Relaxed structures: SrScSb

One point defect at a time was put into SrScSb: Sr vacancy; Sc-on-Sb antisite; Sr interstitial. The perfect cell has 24 atoms. Its lattice was held, and the atoms relaxed.

A neutral Sr vacancy in SrScSb (P4/nmm), 24-atom cell, relaxed in r2SCAN:
{"group": "I4mm", "cell": {"a": 9.147, "c": 17.289}, "sites": [["Sb", "2a", 0, 0, 0.3942], ["Sb", "2a", 0, 0, 0.8927], ["Sb", "4b", 0, 0.5, 0.3788], ["Sb", "8c", 0.2484, 0.2484, 0.6149], ["Sc", "8d", 0, 0.2565, 0.4999], ["Sc", "8d", 0, 0.258, 0.0019], ["Sr", "2a", 0, 0, 0.6739], ["Sr", "4b", 0, 0.5, 0.1704], ["Sr", "8c", 0.2454, 0.2454, 0.3254]]}

A neutral Sr vacancy in SrScSb (P4/nmm), 24-atom cell, relaxed in PBEsol:
{"group": "I4mm", "cell": {"a": 9.05, "c": 17.06}, "sites": [["Sb", "2a", 0, 0, 0.3954], ["Sb", "2a", 0, 0, 0.8896], ["Sb", "4b", 0, 0.5, 0.3799], ["Sb", "8c", 0.2482, 0.2482, 0.6147], ["Sc", "8d", 0, 0.2542, 0.0022], ["Sc", "8d", 0, 0.2582, 0.4999], ["Sr", "2a", 0, 0, 0.6751], ["Sr", "4b", 0, 0.5, 0.1711], ["Sr", "8c", 0.2457, 0.2457, 0.3244]]}

A neutral Sc-on-Sb antisite in SrScSb (P4/nmm), 24-atom cell, relaxed in r2SCAN:
{"group": "I4mm", "cell": {"a": 9.147, "c": 17.289}, "sites": [["Sb", "2a", 0, 0, 0.888], ["Sb", "4b", 0, 0.5, 0.3777], ["Sb", "8c", 0.2488, 0.2488, 0.1185], ["Sc", "2a", 0, 0, 0.3936], ["Sc", "8d", 0, 0.2537, 0.001], ["Sc", "8d", 0, 0.2543, 0.5008], ["Sr", "2a", 0, 0, 0.171], ["Sr", "2a", 0, 0, 0.666], ["Sr", "4b", 0, 0.5, 0.1732], ["Sr", "8c", 0.2446, 0.2446, 0.8246]]}

A neutral Sc-on-Sb antisite in SrScSb (P4/nmm), 24-atom cell, relaxed in PBEsol:
{"group": "I4mm", "cell": {"a": 9.05, "c": 17.06}, "sites": [["Sb", "2a", 0, 0, 0.8895], ["Sb", "4b", 0, 0.5, 0.3788], ["Sb", "8c", 0.2487, 0.2487, 0.118], ["Sc", "2a", 0, 0, 0.3911], ["Sc", "8d", 0, 0.2528, 0.5003], ["Sc", "8d", 0, 0.2547, 0.0011], ["Sr", "2a", 0, 0, 0.1715], ["Sr", "2a", 0, 0, 0.667], ["Sr", "4b", 0, 0.5, 0.1742], ["Sr", "8c", 0.2439, 0.2439, 0.8243]]}

A neutral Sr interstitial in SrScSb (P4/nmm), 24-atom cell, relaxed in r2SCAN:
{"group": "I-4m2", "cell": {"a": 9.147, "c": 17.289}, "sites": [["Sb", "8i", 0, 0.2489, 0.8811], ["Sb", "8i", 0, 0.2597, 0.3849], ["Sc", "2a", 0, 0, 0], ["Sc", "2b", 0, 0, 0.5], ["Sc", "4f", 0, 0.5, 0.5054], ["Sc", "8g", 0.2496, 0.2496, 0], ["Sr", "2d", 0, 0.5, 0.75], ["Sr", "8i", 0, 0.2196, 0.6616], ["Sr", "8i", 0, 0.2494, 0.1737]]}

A neutral Sr interstitial in SrScSb (P4/nmm), 24-atom cell, relaxed in PBEsol:
{"group": "I-4m2", "cell": {"a": 9.05, "c": 17.06}, "sites": [["Sb", "8i", 0, 0.2481, 0.8809], ["Sb", "8i", 0, 0.2614, 0.3872], ["Sc", "2a", 0, 0, 0], ["Sc", "2b", 0, 0, 0.5], ["Sc", "4f", 0, 0.5, 0.507], ["Sc", "8g", 0.2478, 0.2478, 0], ["Sr", "2d", 0, 0.5, 0.75], ["Sr", "8i", 0, 0.217, 0.6616], ["Sr", "8i", 0, 0.2496, 0.1746]]}
